Relaxed structures: Ni3In4

Films of Ni3In4 with (110) faces were cut to different thicknesses. Each has the bulk's composition, and bare surfaces. The in-plane lattice was held at the bulk's, and all atoms relaxed.

Ni3In4 (C2/m), relaxed in PBEsol:
{"group": "C2/m", "cell": {"a": 12.169, "b": 4.115, "c": 5.176, "beta": 108.63}, "sites": [["In", "4i", 0.077, 0.5, 0.3019], ["In", "4i", 0.1675, 0, 0.8005], ["Ni", "2a", 0, 0, 0], ["Ni", "4i", 0.2131, 0, 0.3367]]}

The (110) surface of Ni3In4 (C2/m), 3.9 Å film, relaxed in r2SCAN:
7
Lattice="5.1809 -0.002 0 -1.9474 6.1845 0 0 0 16.2771" pbc="T T F"
In 4.384 0.106 6.073
In 3.311 3.029 7.842
Ni 0.794 3.605 7.917
Ni -0.001 1.389 8.139
Ni 2.438 5.356 8.36
In -0.079 5.932 8.435
In 0.796 2.67 10.204

The (110) surface of Ni3In4 (C2/m), 3.9 Å film, relaxed in PBEsol:
7
Lattice="5.1765 0.0001 0 -1.9433 6.1215 0 0 0 16.2771" pbc="T T F"
In 2.008 6.041 6.352
In 3.431 3.084 7.605
Ni 0.869 3.663 7.599
Ni 0 1.375 8.139
Ni 2.364 5.209 8.678
In -0.198 5.788 8.673
In 1.225 2.831 9.925

The (110) surface of Ni3In4 (C2/m), 7.8 Å film, relaxed in r2SCAN:
14
Lattice="5.1809 -0.002 0 -1.9474 6.1845 0 0 0 20.1546" pbc="T T F"
In 1.878 6.107 6.64
In 3.413 3.189 7.418
Ni 0.871 3.782 7.491
Ni 0.1 1.546 8.013
In -0.354 5.747 8.798
Ni 2.297 5.18 9.006
In 1.259 2.905 9.907
In 3.921 1.261 10.247
Ni 0.935 5.17 11.149
In 3.586 4.603 11.357
Ni -0.102 2.622 12.141
Ni 4.308 0.384 12.664
In 1.766 0.976 12.736
In 1.354 4.243 13.515

The (110) surface of Ni3In4 (C2/m), 7.8 Å film, relaxed in PBEsol:
14
Lattice="5.1765 0.0001 0 -1.9433 6.1215 0 0 0 20.1546" pbc="T T F"
In 1.844 6.06 6.658
In 3.403 3.157 7.453
Ni 0.862 3.746 7.504
Ni 0.098 1.521 8.016
In -0.348 5.7 8.813
Ni 2.3 5.125 9.013
In 1.259 2.861 9.911
In 3.917 1.264 10.244
Ni 0.934 5.123 11.141
In 3.582 4.547 11.341
Ni -0.098 2.605 12.138
Ni 4.315 0.38 12.65
In 1.773 0.968 12.702
In 1.389 4.187 13.497

The (110) surface of Ni3In4 (C2/m), 11.6 Å film, relaxed in r2SCAN:
21
Lattice="5.1809 -0.002 0 -1.9474 6.1845 0 0 0 24.032" pbc="T T F"
In 1.91 6.084 6.633
In 3.473 3.172 7.414
Ni 0.921 3.759 7.477
Ni 0.127 1.504 8.024
In -0.309 5.72 8.828
Ni 2.33 5.17 8.999
In 1.356 2.873 9.851
In 3.995 1.2 10.32
Ni 0.923 5.103 11.188
In 3.503 4.622 11.423
Ni -0.001 2.778 12.016
In 1.675 0.933 12.609
Ni 4.255 0.452 12.844
In 1.184 4.354 13.712
In 3.823 2.681 14.181
Ni 2.849 0.385 15.033
In -1.64 6.021 15.204
Ni -0.129 4.053 16.008
Ni 4.258 1.795 16.555
In 1.705 2.383 16.618
In 1.321 5.655 17.399

The (110) surface of Ni3In4 (C2/m), 11.6 Å film, relaxed in PBEsol:
21
Lattice="5.1765 0.0001 0 -1.9433 6.1215 0 0 0 24.032" pbc="T T F"
In 1.861 6.051 6.677
In 3.465 3.14 7.465
Ni 0.911 3.721 7.508
Ni 0.134 1.481 8.042
In -0.306 5.665 8.867
Ni 2.333 5.111 9.02
In 1.366 2.826 9.871
In 3.991 1.202 10.323
Ni 0.928 5.053 11.195
In 3.5 4.571 11.434
Ni 0 2.75 12.016
In 1.676 0.93 12.599
Ni 4.249 0.448 12.837
In 1.186 4.299 13.709
In 3.811 2.675 14.161
Ni 2.843 0.39 15.012
In -1.637 5.958 15.165
Ni -0.134 4.02 15.991
Ni 4.266 1.78 16.524
In 1.712 2.361 16.567
In 1.373 5.572 17.355
